Computed properties of PTaBr8 (P2/m)

PTaBr8 was modelled from SbTaF8 (P2/m; itself made from VF4 by substitution) by replacing F by Br, then replacing Sb by P.

Method
PBE+D3(BJ): plane-wave DFT (our DFT code), gave the structure
HSE06@PBE: hybrid DFT (GPAW), at the PBE+D3(BJ) geometry
PET-OMat-S+D3(BJ): machine-learned potential, relaxed for itself

Computing times, on virtual CPUs of a shared Intel Xeon (Granite Rapids) server
Method | k-points | One run
PBE+D3(BJ) (our DFT code) | 4×3×4 | 68 s on 1 CPU
r2SCAN+D3(BJ)-ATM (our DFT code) | 4×3×4 | 37 s on 1 CPU
HSE06@PBE (GPAW) | 2×2×2 | not given
PET-OMat-S+D3(BJ) | n/a | under 1 s on 1 CPU
One run is the wall time to compute the 10-atom cell from scratch, at fixed geometry with those k-points, plus any analysis of its bands, orbitals and charges, which differs between methods.

A machine-learned potential finds that this structure, once disturbed, distorts and gains at least 20 meV per atom. The HSE06@PBE k-mesh misses a band edge, which was reached by a step of 0.27 eV along the PBE+D3(BJ) bands. The formation energy's elemental references include the Br2 molecule and orthorhombic P.

Structure
The crystal is monoclinic (P2/m). Its primitive cell in extended XYZ format, in Å:
10
Lattice="5.9619 0 -0.1803 0 7.3379 0 -0.1794 0 6.6091" pbc="T T T"
Br 1.342 3.669 2.011
Br 1.355 1.798 5.394
Br 1.355 5.54 5.394
Br 1.566 0 1.917
Br 4.216 0 4.512
Br 4.428 5.54 1.035
Br 4.428 1.798 1.035
Br 4.44 3.669 4.418
P 0 3.669 0
Ta 2.981 0 -0.09

Properties
Property | Method and value
Band gap (eV) | PBE+D3(BJ) gives 0.27, HSE06@PBE gives 1.01
Formation energy (eV/atom) | PBE+D3(BJ) gives −0.778, PET-OMat-S+D3(BJ) gives −0.834
Volume per atom (Å³) | PBE+D3(BJ) gives 28.89, PET-OMat-S+D3(BJ) gives 28.84
Bulk modulus (GPa) | PBE+D3(BJ) gives 16, PET-OMat-S+D3(BJ) gives 16

Stability
At 0 K, PBE+D3(BJ) finds it unstable, with imaginary vibration at the zone centre (down to 85i cm⁻¹).